Relaxed structures: TiWCr2N2

In TiWCr2N2, one N atom in 8 (next to 1 Cr, 1 Ti and 4 W) was replaced by C, O or S. All runs used one cell of 24 atoms, in which the atoms and the lattice relaxed.

TiWCr2N2 (P4mm), relaxed in HSE06:
{"group": "P4mm", "cell": {"a": 2.919, "c": 7.195}, "sites": [["Cr", "1a", 0, 0, 0.5856], ["Cr", "1b", 0.5, 0.5, 0.412], ["N", "1a", 0, 0, 0.8691], ["N", "1b", 0.5, 0.5, 0.1356], ["Ti", "1b", 0.5, 0.5, 0.8229], ["W", "1a", 0, 0, 0.1748]]}

TiWCr2N2 (P4mm), relaxed in HISS:
{"group": "P4mm", "cell": {"a": 2.904, "c": 7.185}, "sites": [["Cr", "1a", 0, 0, 0.5846], ["Cr", "1b", 0.5, 0.5, 0.4126], ["N", "1a", 0, 0, 0.8707], ["N", "1b", 0.5, 0.5, 0.1339], ["Ti", "1b", 0.5, 0.5, 0.8215], ["W", "1a", 0, 0, 0.1767]]}

C substituting for N (next to 1 Cr, 1 Ti and 4 W) in TiWCr2N2 (P4mm), 1 in 8, relaxed in r2SCAN:
{"group": "I4mm", "cell": {"a": 5.889, "c": 14.446}, "sites": [["C", "2a", 0, 0, 0.6816], ["Cr", "2a", 0, 0, 0.044], ["Cr", "2a", 0, 0, 0.5413], ["Cr", "4b", 0, 0.5, 0.0441], ["Cr", "8c", 0.249, 0.249, 0.957], ["N", "2a", 0, 0, 0.1821], ["N", "4b", 0, 0.5, 0.1823], ["N", "8c", 0.2495, 0.2495, 0.3171], ["Ti", "2a", 0, 0, 0.337], ["Ti", "2a", 0, 0, 0.8366], ["Ti", "4b", 0, 0.5, 0.3382], ["W", "8c", 0.2444, 0.2444, 0.663]]}

C substituting for N (next to 1 Cr, 1 Ti and 4 W) in TiWCr2N2 (P4mm), 1 in 8, relaxed in PBEsol:
{"group": "I4mm", "cell": {"a": 5.875, "c": 14.295}, "sites": [["C", "2a", 0, 0, 0.6805], ["Cr", "2a", 0, 0, 0.0443], ["Cr", "2a", 0, 0, 0.5413], ["Cr", "4b", 0, 0.5, 0.0439], ["Cr", "8c", 0.2491, 0.2491, 0.9566], ["N", "2a", 0, 0, 0.1821], ["N", "4b", 0, 0.5, 0.1817], ["N", "8c", 0.2495, 0.2495, 0.3179], ["Ti", "2a", 0, 0, 0.3358], ["Ti", "2a", 0, 0, 0.8346], ["Ti", "4b", 0, 0.5, 0.3366], ["W", "8c", 0.2462, 0.2462, 0.6648]]}

C substituting for N (next to 1 Cr, 1 Ti and 4 W) in TiWCr2N2 (P4mm), 1 in 8, relaxed in r2SCAN+rVV10:
{"group": "I4mm", "cell": {"a": 5.879, "c": 14.408}, "sites": [["C", "2a", 0, 0, 0.6818], ["Cr", "2a", 0, 0, 0.044], ["Cr", "2a", 0, 0, 0.5413], ["Cr", "4b", 0, 0.5, 0.044], ["Cr", "8c", 0.2491, 0.2491, 0.9569], ["N", "2a", 0, 0, 0.1824], ["N", "4b", 0, 0.5, 0.1825], ["N", "8c", 0.2495, 0.2495, 0.317], ["Ti", "2a", 0, 0, 0.337], ["Ti", "2a", 0, 0, 0.8366], ["Ti", "4b", 0, 0.5, 0.3381], ["W", "8c", 0.2446, 0.2446, 0.663]]}

C substituting for N (next to 1 Cr, 1 Ti and 4 W) in TiWCr2N2 (P4mm), 1 in 8, relaxed in HSE06:
{"group": "I4mm", "cell": {"a": 5.848, "c": 14.402}, "sites": [["C", "2a", 0, 0, 0.6815], ["Cr", "2a", 0, 0, 0.0435], ["Cr", "2a", 0, 0, 0.5408], ["Cr", "4b", 0, 0.5, 0.044], ["Cr", "8c", 0.2492, 0.2492, 0.9576], ["N", "2a", 0, 0, 0.1823], ["N", "4b", 0, 0.5, 0.1826], ["N", "8c", 0.2494, 0.2494, 0.3163], ["Ti", "2a", 0, 0, 0.3375], ["Ti", "2a", 0, 0, 0.8371], ["Ti", "4b", 0, 0.5, 0.3391], ["W", "8c", 0.2444, 0.2444, 0.6626]]}

O substituting for N (next to 1 Cr, 1 Ti and 4 W) in TiWCr2N2 (P4mm), 1 in 8, relaxed in r2SCAN:
{"group": "I4mm", "cell": {"a": 5.891, "c": 14.417}, "sites": [["Cr", "2a", 0, 0, 0.0437], ["Cr", "2a", 0, 0, 0.5452], ["Cr", "4b", 0, 0.5, 0.044], ["Cr", "8c", 0.2482, 0.2482, 0.4562], ["N", "2a", 0, 0, 0.1821], ["N", "4b", 0, 0.5, 0.182], ["N", "8c", 0.2491, 0.2491, 0.8155], ["O", "2a", 0, 0, 0.6859], ["Ti", "2a", 0, 0, 0.3382], ["Ti", "2a", 0, 0, 0.8418], ["Ti", "4b", 0, 0.5, 0.3371], ["W", "8c", 0.2438, 0.2438, 0.1625]]}

O substituting for N (next to 1 Cr, 1 Ti and 4 W) in TiWCr2N2 (P4mm), 1 in 8, relaxed in PBEsol:
{"group": "I4mm", "cell": {"a": 5.873, "c": 14.287}, "sites": [["Cr", "2a", 0, 0, 0.0435], ["Cr", "2a", 0, 0, 0.5453], ["Cr", "4b", 0, 0.5, 0.0441], ["Cr", "8c", 0.248, 0.248, 0.4557], ["N", "2a", 0, 0, 0.1812], ["N", "4b", 0, 0.5, 0.1816], ["N", "8c", 0.249, 0.249, 0.8163], ["O", "2a", 0, 0, 0.6856], ["Ti", "2a", 0, 0, 0.3365], ["Ti", "2a", 0, 0, 0.841], ["Ti", "4b", 0, 0.5, 0.3357], ["W", "8c", 0.2441, 0.2441, 0.1641]]}

O substituting for N (next to 1 Cr, 1 Ti and 4 W) in TiWCr2N2 (P4mm), 1 in 8, relaxed in r2SCAN+rVV10:
{"group": "I4mm", "cell": {"a": 5.88, "c": 14.379}, "sites": [["Cr", "2a", 0, 0, 0.0437], ["Cr", "2a", 0, 0, 0.5452], ["Cr", "4b", 0, 0.5, 0.044], ["Cr", "8c", 0.2483, 0.2483, 0.4562], ["N", "2a", 0, 0, 0.1822], ["N", "4b", 0, 0.5, 0.1822], ["N", "8c", 0.2491, 0.2491, 0.8154], ["O", "2a", 0, 0, 0.6862], ["Ti", "2a", 0, 0, 0.3381], ["Ti", "2a", 0, 0, 0.8417], ["Ti", "4b", 0, 0.5, 0.337], ["W", "8c", 0.2441, 0.2441, 0.1625]]}

O substituting for N (next to 1 Cr, 1 Ti and 4 W) in TiWCr2N2 (P4mm), 1 in 8, relaxed in HSE06:
{"group": "I4mm", "cell": {"a": 5.851, "c": 14.37}, "sites": [["Cr", "2a", 0, 0, 0.0436], ["Cr", "2a", 0, 0, 0.5449], ["Cr", "4b", 0, 0.5, 0.0437], ["Cr", "8c", 0.2483, 0.2483, 0.4569], ["N", "2a", 0, 0, 0.1816], ["N", "4b", 0, 0.5, 0.1819], ["N", "8c", 0.2491, 0.2491, 0.8147], ["O", "2a", 0, 0, 0.6859], ["Ti", "2a", 0, 0, 0.3389], ["Ti", "2a", 0, 0, 0.8426], ["Ti", "4b", 0, 0.5, 0.3377], ["W", "8c", 0.2442, 0.2442, 0.1623]]}

S substituting for N (next to 1 Cr, 1 Ti and 4 W) in TiWCr2N2 (P4mm), 1 in 8, relaxed in r2SCAN:
{"group": "I4mm", "cell": {"a": 5.963, "c": 14.688}, "sites": [["Cr", "2a", 0, 0, 0.0444], ["Cr", "2a", 0, 0, 0.5368], ["Cr", "4b", 0, 0.5, 0.0417], ["Cr", "8c", 0.2465, 0.2465, 0.4571], ["N", "2a", 0, 0, 0.1889], ["N", "4b", 0, 0.5, 0.1788], ["N", "8c", 0.2494, 0.2494, 0.3194], ["S", "2a", 0, 0, 0.695], ["Ti", "2a", 0, 0, 0.3396], ["Ti", "2a", 0, 0, 0.8518], ["Ti", "4b", 0, 0.5, 0.336], ["W", "8c", 0.2364, 0.2364, 0.1561]]}

S substituting for N (next to 1 Cr, 1 Ti and 4 W) in TiWCr2N2 (P4mm), 1 in 8, relaxed in PBEsol:
{"group": "I4mm", "cell": {"a": 5.956, "c": 14.459}, "sites": [["Cr", "2a", 0, 0, 0.0449], ["Cr", "2a", 0, 0, 0.5375], ["Cr", "4b", 0, 0.5, 0.0418], ["Cr", "8c", 0.2458, 0.2458, 0.4564], ["N", "2a", 0, 0, 0.1865], ["N", "4b", 0, 0.5, 0.1785], ["N", "8c", 0.2496, 0.2496, 0.3187], ["S", "2a", 0, 0, 0.695], ["Ti", "2a", 0, 0, 0.3381], ["Ti", "2a", 0, 0, 0.852], ["Ti", "4b", 0, 0.5, 0.3341], ["W", "8c", 0.2372, 0.2372, 0.1591]]}

S substituting for N (next to 1 Cr, 1 Ti and 4 W) in TiWCr2N2 (P4mm), 1 in 8, relaxed in r2SCAN+rVV10:
{"group": "I4mm", "cell": {"a": 5.953, "c": 14.638}, "sites": [["Cr", "2a", 0, 0, 0.0444], ["Cr", "2a", 0, 0, 0.5369], ["Cr", "4b", 0, 0.5, 0.0417], ["Cr", "8c", 0.2465, 0.2465, 0.4571], ["N", "2a", 0, 0, 0.1892], ["N", "4b", 0, 0.5, 0.1791], ["N", "8c", 0.2494, 0.2494, 0.319], ["S", "2a", 0, 0, 0.6951], ["Ti", "2a", 0, 0, 0.3395], ["Ti", "2a", 0, 0, 0.8519], ["Ti", "4b", 0, 0.5, 0.3358], ["W", "8c", 0.2365, 0.2365, 0.1564]]}

S substituting for N (next to 1 Cr, 1 Ti and 4 W) in TiWCr2N2 (P4mm), 1 in 8, relaxed in HSE06:
{"group": "I4mm", "cell": {"a": 5.919, "c": 14.653}, "sites": [["Cr", "2a", 0, 0, 0.0444], ["Cr", "2a", 0, 0, 0.5371], ["Cr", "4b", 0, 0.5, 0.0415], ["Cr", "8c", 0.2466, 0.2466, 0.4576], ["N", "2a", 0, 0, 0.1892], ["N", "4b", 0, 0.5, 0.1789], ["N", "8c", 0.2495, 0.2495, 0.318], ["S", "2a", 0, 0, 0.6967], ["Ti", "2a", 0, 0, 0.3402], ["Ti", "2a", 0, 0, 0.8528], ["Ti", "4b", 0, 0.5, 0.3363], ["W", "8c", 0.2365, 0.2365, 0.1559]]}

S substituting for N (next to 1 Cr, 1 Ti and 4 W) in TiWCr2N2 (P4mm), 1 in 8, relaxed in HISS:
{"group": "I4mm", "cell": {"a": 5.889, "c": 14.649}, "sites": [["Cr", "2a", 0, 0, 0.0442], ["Cr", "2a", 0, 0, 0.5375], ["Cr", "4b", 0, 0.5, 0.0414], ["Cr", "8c", 0.2469, 0.2469, 0.458], ["N", "2a", 0, 0, 0.1897], ["N", "4b", 0, 0.5, 0.1796], ["N", "8c", 0.2493, 0.2493, 0.3171], ["S", "2a", 0, 0, 0.6971], ["Ti", "2a", 0, 0, 0.3409], ["Ti", "2a", 0, 0, 0.8531], ["Ti", "4b", 0, 0.5, 0.3365], ["W", "8c", 0.2364, 0.2364, 0.1555]]}
